Relaxed structures: Al5P4Sb

One point defect at a time was put into Al5P4Sb: Sb vacancy; Al-on-Sb antisite; P interstitial. The perfect cell has 40 atoms. Its lattice was held, and the atoms relaxed.

Al5P4Sb (I-4), relaxed in HSE06:
{"group": "I-4", "cell": {"a": 8.857, "c": 5.61}, "sites": [["Al", "2c", 0, 0.5, 0.25], ["Al", "8g", 0.1076, 0.2134, 0.7265], ["P", "8g", 0.0995, 0.6945, 0.5007], ["Sb", "2a", 0, 0, 0]]}

A neutral Sb vacancy in Al5P4Sb (I-4), 40-atom cell, spin-polarized, relaxed in HSE06:
{"group": "I-4", "cell": {"a": 12.526, "c": 11.22}, "sites": [["Al", "8g", 0.0446, 0.8669, 0.8653], ["Al", "8g", 0.0496, 0.3381, 0.1118], ["Al", "8g", 0.0528, 0.836, 0.3662], ["Al", "8g", 0.0614, 0.3414, 0.6153], ["Al", "8g", 0.2478, 0.7482, 0.6258], ["P", "8g", 0.0987, 0.6979, 0.5024], ["P", "8g", 0.1009, 0.2019, 0.249], ["P", "8g", 0.1017, 0.7181, 0.9964], ["P", "8g", 0.1039, 0.199, 0.7501], ["Sb", "2b", 0, 0, 0.5], ["Sb", "2c", 0, 0.5, 0.25], ["Sb", "2d", 0, 0.5, 0.75]]}

A neutral Sb vacancy in Al5P4Sb (I-4), 40-atom cell, spin-polarized, relaxed in PBEsol:
{"group": "I-4", "cell": {"a": 12.509, "c": 11.207}, "sites": [["Al", "8g", 0.0441, 0.8689, 0.8667], ["Al", "8g", 0.0492, 0.3378, 0.1111], ["Al", "8g", 0.0529, 0.8356, 0.3658], ["Al", "8g", 0.062, 0.3411, 0.6152], ["Al", "8g", 0.2472, 0.7482, 0.6261], ["P", "8g", 0.0982, 0.6976, 0.5027], ["P", "8g", 0.1009, 0.2018, 0.2483], ["P", "8g", 0.1022, 0.7192, 0.9962], ["P", "8g", 0.1035, 0.1989, 0.7507], ["Sb", "2b", 0, 0, 0.5], ["Sb", "2c", 0, 0.5, 0.25], ["Sb", "2d", 0, 0.5, 0.75]]}

A neutral Sb vacancy in Al5P4Sb (I-4), 40-atom cell, spin-polarized, relaxed in r2SCAN:
{"group": "I-4", "cell": {"a": 12.537, "c": 11.228}, "sites": [["Al", "8g", 0.0449, 0.8658, 0.8657], ["Al", "8g", 0.0498, 0.3381, 0.1119], ["Al", "8g", 0.0529, 0.8362, 0.3661], ["Al", "8g", 0.0609, 0.3411, 0.6154], ["Al", "8g", 0.2478, 0.7484, 0.6259], ["P", "8g", 0.0989, 0.6981, 0.5023], ["P", "8g", 0.1009, 0.2018, 0.2488], ["P", "8g", 0.1018, 0.7172, 0.9967], ["P", "8g", 0.1038, 0.199, 0.7503], ["Sb", "2b", 0, 0, 0.5], ["Sb", "2c", 0, 0.5, 0.25], ["Sb", "2d", 0, 0.5, 0.75]]}

A neutral Al-on-Sb antisite in Al5P4Sb (I-4), 40-atom cell, spin-polarized, relaxed in HSE06:
{"group": "I-4", "cell": {"a": 12.526, "c": 11.22}, "sites": [["Al", "2a", 0, 0, 0], ["Al", "8g", 0.0507, 0.846, 0.8549], ["Al", "8g", 0.052, 0.3383, 0.1134], ["Al", "8g", 0.053, 0.8376, 0.3658], ["Al", "8g", 0.0568, 0.3418, 0.6121], ["Al", "8g", 0.248, 0.2496, 0.8764], ["P", "8g", 0.1008, 0.7101, 0.9978], ["P", "8g", 0.1016, 0.6999, 0.501], ["P", "8g", 0.1029, 0.2046, 0.2533], ["P", "8g", 0.105, 0.2027, 0.7462], ["Sb", "2b", 0, 0, 0.5], ["Sb", "2c", 0, 0.5, 0.25], ["Sb", "2d", 0, 0.5, 0.75]]}

A neutral Al-on-Sb antisite in Al5P4Sb (I-4), 40-atom cell, spin-polarized, relaxed in PBEsol:
{"group": "I-4", "cell": {"a": 12.509, "c": 11.207}, "sites": [["Al", "2a", 0, 0, 0], ["Al", "8g", 0.0506, 0.8465, 0.8548], ["Al", "8g", 0.052, 0.338, 0.1131], ["Al", "8g", 0.053, 0.8373, 0.3655], ["Al", "8g", 0.0572, 0.3418, 0.6115], ["Al", "8g", 0.2478, 0.2497, 0.8765], ["P", "8g", 0.1008, 0.711, 0.9977], ["P", "8g", 0.1015, 0.6998, 0.5011], ["P", "8g", 0.103, 0.2049, 0.2534], ["P", "8g", 0.105, 0.2029, 0.7461], ["Sb", "2b", 0, 0, 0.5], ["Sb", "2c", 0, 0.5, 0.25], ["Sb", "2d", 0, 0.5, 0.75]]}

A neutral Al-on-Sb antisite in Al5P4Sb (I-4), 40-atom cell, spin-polarized, relaxed in r2SCAN:
{"group": "I-4", "cell": {"a": 12.537, "c": 11.228}, "sites": [["Al", "2a", 0, 0, 0], ["Al", "8g", 0.0507, 0.846, 0.8557], ["Al", "8g", 0.0521, 0.3383, 0.1135], ["Al", "8g", 0.053, 0.8376, 0.3658], ["Al", "8g", 0.0567, 0.3416, 0.6123], ["Al", "8g", 0.2482, 0.2497, 0.8762], ["P", "8g", 0.1009, 0.7097, 0.9979], ["P", "8g", 0.1017, 0.6999, 0.5009], ["P", "8g", 0.1028, 0.2043, 0.253], ["P", "8g", 0.1049, 0.2025, 0.7464], ["Sb", "2b", 0, 0, 0.5], ["Sb", "2c", 0, 0.5, 0.25], ["Sb", "2d", 0, 0.5, 0.75]]}

A neutral P interstitial in Al5P4Sb (I-4), 40-atom cell, spin-polarized, relaxed in HSE06:
41
Lattice="0 -8.8574 -5.6099 8.8574 0 5.6099 -8.8574 0 5.6099" pbc="T T T"
P -0.829 -6.166 -2.788
P 2.763 -8.076 -2.687
Al 0.99 -6.983 -1.522
Al -4.453 -8.818 -1.398
Al -2.531 -5.445 -1.312
P -1.838 -3.553 -0.118
P -3.518 -7.16 0.019
P 5.326 -7.117 0.043
P 1.71 -5.306 -0.01
Al -0.151 -4.468 1.238
Al 3.452 -6.308 1.278
Al -3.373 -2.52 1.386
Al 1.931 -0.799 1.389
Al -1.875 -7.961 1.521
Al 7.018 -7.895 1.53
Al -5.238 -6.446 1.471
P 0.475 -2.439 2.298
P -0.959 -6.155 2.739
P 2.681 -7.899 2.846
Sb 4.466 -4.445 2.8
Sb -4.386 -4.415 2.875
P -2.695 -0.808 2.861
P 1.37 -4.002 3.434
Al 0.992 -6.647 3.994
Al -0.974 -1.858 4.087
Al 7.93 -1.848 4.108
Al 4.514 -0.034 4.277
Al -2.505 -5.392 4.367
Al -6.309 -3.472 4.364
Al 3.031 -3.644 4.908
Sb 0.032 -8.68 5.487
P -1.64 -3.566 5.619
P -5.259 -1.724 5.607
Sb 0.062 -0.028 5.622
P 3.668 -1.627 5.822
P 1.882 -5.463 5.903
Al -3.424 -2.544 6.889
Al 0.081 -4.421 7.072
Al 1.896 -0.907 7.239
P -2.681 -0.903 8.424
P 0.901 -2.679 8.469

A neutral P interstitial in Al5P4Sb (I-4), 40-atom cell, spin-polarized, relaxed in PBEsol:
41
Lattice="0 -8.845 -5.6035 8.845 0 5.6035 -8.845 0 5.6035" pbc="T T T"
P -0.847 -6.149 -2.787
P 2.756 -8.072 -2.671
Al 0.978 -6.969 -1.529
Al -4.441 -8.807 -1.406
Al -2.556 -5.431 -1.316
P -1.846 -3.543 -0.128
P -3.513 -7.154 0.013
P 5.328 -7.115 0.046
P 1.703 -5.306 -0.01
Al -0.162 -4.471 1.221
Al 3.445 -6.315 1.264
Al -3.357 -2.513 1.391
Al 1.942 -0.789 1.375
Al -1.874 -7.961 1.509
Al 7.019 -7.894 1.53
Al -5.22 -6.454 1.479
P 0.49 -2.443 2.263
P -0.967 -6.149 2.722
Sb 4.407 -4.421 2.792
P 2.677 -7.88 2.852
Sb -4.38 -4.41 2.874
P -2.671 -0.813 2.869
P 1.347 -3.999 3.473
Al 1.001 -6.58 3.964
Al -0.943 -1.884 4.072
Al 7.921 -1.836 4.108
Al 4.512 -0.036 4.275
Al -2.497 -5.393 4.365
Al -6.306 -3.468 4.365
Al 3.025 -3.633 4.953
Sb 0.047 -8.641 5.462
P -1.632 -3.569 5.613
P -5.244 -1.721 5.589
Sb 0.07 -0.039 5.609
P 3.668 -1.606 5.836
P 1.879 -5.469 5.916
Al -3.416 -2.54 6.872
Al 0.08 -4.415 7.066
Al 1.892 -0.9 7.248
P -2.679 -0.906 8.413
P 0.897 -2.677 8.463

A neutral P interstitial in Al5P4Sb (I-4), 40-atom cell, spin-polarized, relaxed in r2SCAN:
41
Lattice="0 -8.8651 -5.614 8.8651 0 5.614 -8.8651 0 5.614" pbc="T T T"
P -0.828 -6.174 -2.789
P 2.767 -8.079 -2.69
Al 0.992 -6.99 -1.521
Al -4.459 -8.824 -1.399
Al -2.525 -5.449 -1.306
P -1.828 -3.56 -0.108
P -3.522 -7.166 0.02
P 5.333 -7.126 0.04
P 1.715 -5.312 -0.01
Al 3.461 -6.317 1.277
Al -0.135 -4.471 1.256
Al -3.378 -2.524 1.382
Al 1.934 -0.798 1.395
Al -1.88 -7.969 1.524
Al 7.022 -7.902 1.532
Al -5.245 -6.447 1.469
P 0.469 -2.425 2.305
P -0.964 -6.165 2.743
P 2.682 -7.907 2.846
Sb 4.481 -4.452 2.799
Sb -4.389 -4.417 2.879
P -2.705 -0.808 2.86
P 1.372 -4.004 3.419
Al 0.989 -6.659 3.999
Al -0.983 -1.852 4.092
Al 7.936 -1.854 4.113
Al 4.516 -0.035 4.279
Al -2.508 -5.397 4.371
Al -6.315 -3.474 4.368
Al 3.029 -3.647 4.895
Sb 0.03 -8.692 5.494
P -1.641 -3.568 5.623
P -5.266 -1.725 5.613
Sb 0.06 -0.027 5.629
P 3.668 -1.635 5.818
P 1.882 -5.462 5.904
Al -3.427 -2.545 6.894
Al 0.079 -4.425 7.079
Al 1.9 -0.911 7.242
P -2.683 -0.906 8.431
P 0.902 -2.681 8.476
